Fe2PtNi (Cmmm)

The starting structure is that of NiFe (P4/mmm), with 1/2 of the Ni replaced by Pt in one ordered arrangement.

The geometry is from PBE (VASP, 450 eV cutoff) under symmetry constraints. Single-point runs followed with LAK (VASP) and all-electron LDA (FLEUR). Values from the machine-learned potential PET-OMat-S follow a separate relaxation.

Computing times, on virtual CPUs of a shared server
Method | k-points | One run
PBE (VASP) | 9×9×14 | not given
LDA (FLEUR) | 9×9×14 | 7.8 min on 2 CPUs
LAK (VASP) | 9×9×14 | not given
PET-OMat-S | n/a | under 1 s on 1 CPU
One run is the wall time to compute the 4-atom cell from scratch, at fixed geometry with those k-points, plus any analysis of its bands, orbitals and charges, which differs between methods.

The density of states is a broadened average over interpolated bands, and can be 20% or more from the value at the Fermi level itself. The Fermi velocity is from interpolated bands, which at times puts it 10 to 20% too low. Bulk Fe2PtNi was computed with parallel spins. At its relaxed geometry under PBE, the lower of two antiparallel starts ends about 95 meV per magnetic atom higher, and no other order was tried. The k-mesh alone can make changes of about 3% in the density of states, so its trend here is hardly resolved.

The crystal is orthorhombic (Cmmm). Its primitive cell in extended XYZ format, in Å:
4
Lattice="0 2.6012 -3.7086 0 2.6012 3.7086 2.6469 0 0" pbc="T T T"
Fe 0 1.301 1.854
Fe 0 1.301 -1.854
Ni 1.323 2.601 0
Pt 1.323 0 0

Property | Method and value
Formation energy (eV/atom) | PBE gives −0.136, PET-OMat-S gives −0.139
Spin moment per atom (μB) | PBE gives 1.61, LAK gives 1.78, LDA gives 1.58
Volume per atom (Å³) | PBE gives 12.77, PET-OMat-S gives 12.72
Bulk modulus (GPa) | PET-OMat-S gives 180
Density of states at E_F (states/eV per atom) | PBE gives 0.64, LAK gives 0.59, LDA gives 0.70
Highest phonon at Γ (cm⁻¹) | PBE gives 273, PET-OMat-S gives 270
Mean Fermi velocity (10⁵ m/s) | PBE gives 4.2, LAK gives 4.9, LDA gives 3.8

It has no band gap in PBE, and the states at the Fermi level are mainly Fe d. The force field EAM disagrees on the volume per atom, giving 11.80 Å³.

At 0 K, PBE finds no imaginary vibration at the zone centre.